Tetragonal Mo2IrNiCu2Al2 from first principles

This crystal was derived from Ti2IrNiCu2Al2 (P-4m2) by replacing Ti by Mo.

Method
Our DFT code relaxed the cell in r2SCAN, with our DFT code's soft PAW datasets, plane waves to 500 eV, Gaussian smearing of 0.1 eV. That geometry also served for the hybrid HSE06 (our DFT code). A copy was also relaxed with PBEsol (our DFT code).

Computing times, on virtual CPUs of a shared Intel Xeon server
Method | k-points | One run
r2SCAN (our DFT code) | 9×9×6 | 1.7 min on 1 CPU
PBEsol (our DFT code) | 9×9×6 | 1.7 min on 1 CPU
r2SCAN+rVV10 (VASP) | 9×9×6 | not given
HSE06 (our DFT code) | 7×7×5 | 1.9 min on 4 CPUs
One run is the wall time to compute the 8-atom cell from scratch, at fixed geometry with those k-points, plus any analysis of its bands, orbitals and charges, which differs between methods.

The properties listed below are for a state with no moment on Ni. HSE06 tends to make a metal's bands too wide and its moments too large, so a GGA is often nearer to measurement. The density of states is a broadened average over interpolated bands, and can be 20% or more from the value at the Fermi level itself.

Structure
The crystal is tetragonal (P-4m2). Its primitive cell in JSON:
{"lattice_angstrom": [[4.0567, 0.0, 0.0], [0.0, 4.0567, 0.0], [0.0, 0.0, 6.5403]], "species": ["Al", "Al", "Mo", "Mo", "Ni", "Cu", "Cu", "Ir"], "fractional": [[0.0, 0.5, 0.7612], [0.5, 0.0, 0.2388], [0.0, 0.5, 0.2424], [0.5, 0.0, 0.7576], [0.0, 0.0, 0.0], [0.5, 0.5, 0.0], [0.0, 0.0, 0.5], [0.5, 0.5, 0.5]]}

Stability
At 0 K, the machine-learned potential PET-OMat-S finds no imaginary vibration in a supercell of 32 atoms.

Properties
Property | Method and value
Formation energy (eV/atom) | r2SCAN gives −0.105, PBEsol gives −0.099
Volume per atom (Å³) | r2SCAN gives 13.45, PBEsol gives 13.31
Bulk modulus (GPa) | PBEsol gives 212
Density of states at E_F (states/eV per atom) | r2SCAN gives 0.87, HSE06 gives 0.65, PBEsol gives 0.93
Shear modulus (GPa) | PBEsol gives 49
Debye temperature from elasticity (K) | PBEsol gives 319

It has no band gap in r2SCAN, and the states at the Fermi level are mainly Mo d. It has none in HSE06 either.